Relaxed structures: Ta2O5

In Ta2O5 at 2 GPa, every Ta atom was replaced by V or Nb. Each began in the structure of Ta2O5, and the atoms and the lattice relaxed at 2 GPa within its symmetry.

Ta2O5 (I4/mmm), at 2 GPa, relaxed in r2SCAN (VASP):
{"group": "I4/mmm", "cell": {"a": 5.25, "c": 9.474}, "sites": [["O", "2a", 0, 0, 0], ["O", "8f", 0.25, 0.25, 0.25], ["Ta", "4e", 0, 0, 0.1982]]}

V2O5 (I4/mmm), at 2 GPa, relaxed in r2SCAN (VASP):
{"group": "I4/mmm", "cell": {"a": 4.934, "c": 8.643}, "sites": [["O", "2a", 0, 0, 0], ["O", "8f", 0.25, 0.25, 0.25], ["V", "4e", 0, 0, 0.2011]]}

V2O5 (I4/mmm), at 2 GPa, relaxed in PBEsol (VASP):
{"group": "I4/mmm", "cell": {"a": 4.924, "c": 8.661}, "sites": [["O", "2a", 0, 0, 0], ["O", "8f", 0.25, 0.25, 0.25], ["V", "4e", 0, 0, 0.2004]]}

Nb2O5 (I4/mmm), at 2 GPa, relaxed in PBEsol (VASP):
{"group": "I4/mmm", "cell": {"a": 5.213, "c": 9.521}, "sites": [["Nb", "4e", 0, 0, 0.1968], ["O", "2a", 0, 0, 0], ["O", "8f", 0.25, 0.25, 0.25]]}
